Computed properties of AuBS2 (I-42d)

This crystal was built from CuBS2 (I-42d) by replacing Cu by Ag, then replacing Ag by Au.

Method
Quantum ESPRESSO relaxed the cell in PBE, with GBRV 1.5 ultrasoft PBE pseudopotentials, cutoffs of 50 Ry for the orbitals and 400 Ry for the density, and Gaussian smearing of 0.02 eV. That geometry also served for the hybrid HSE06@PBE (GPAW). A copy was also relaxed with the machine-learned potential PET-OMAD-S.

Computing times, on virtual CPUs of a shared server
Method | k-points | One run
PBE (Quantum ESPRESSO) | 7×7×7 | 3.1 min on 4 CPUs
r2SCAN (Quantum ESPRESSO) | 7×7×7 | 11 min on 4 CPUs
HSE06@PBE (GPAW) | 4×4×4 | not given
PET-OMAD-S | n/a | under 1 s on 1 CPU
One run is the wall time to compute the 8-atom cell from scratch, at fixed geometry with those k-points, plus any analysis of its bands, orbitals and charges, which differs between methods.

A machine-learned potential finds that this structure, once disturbed, distorts and gains at least 29 meV per atom. The HSE06@PBE k-mesh misses a band edge, which was reached by a step of 0.20 eV along the PBE bands. The formation energy's elemental references include the S8 molecule.

Structure
The crystal is tetragonal (I-42d). Its primitive cell in extended XYZ format, in Å:
8
Lattice="-2.6836 2.6836 4.5077 2.6836 -2.6836 4.5077 2.6836 2.6836 -4.5077" pbc="T T T"
B 0 0 4.508
B 2.684 0 2.254
S 0.888 1.342 5.635
S 1.342 -0.888 3.381
S 1.796 1.342 1.127
S 1.342 3.571 -1.127
Au 0 2.684 2.254
Au 0 0 0

Stability
At 0 K, PET-OMAD-S finds it unstable against strain.

Properties
Property | Method and value
Band gap (eV) | PBE gives 1.35, HSE06@PBE gives 2.37
Formation energy (eV/atom) | PBE gives −0.069, PET-OMAD-S gives −0.141
Volume per atom (Å³) | PBE gives 16.23, PET-OMAD-S gives 15.62
Harmonic-mean electron mass (m_e) | PBE gives 0.211

In PBE the gap is indirect; the valence edge is mainly S p and Au d; the conduction edge is mainly Au s and S s.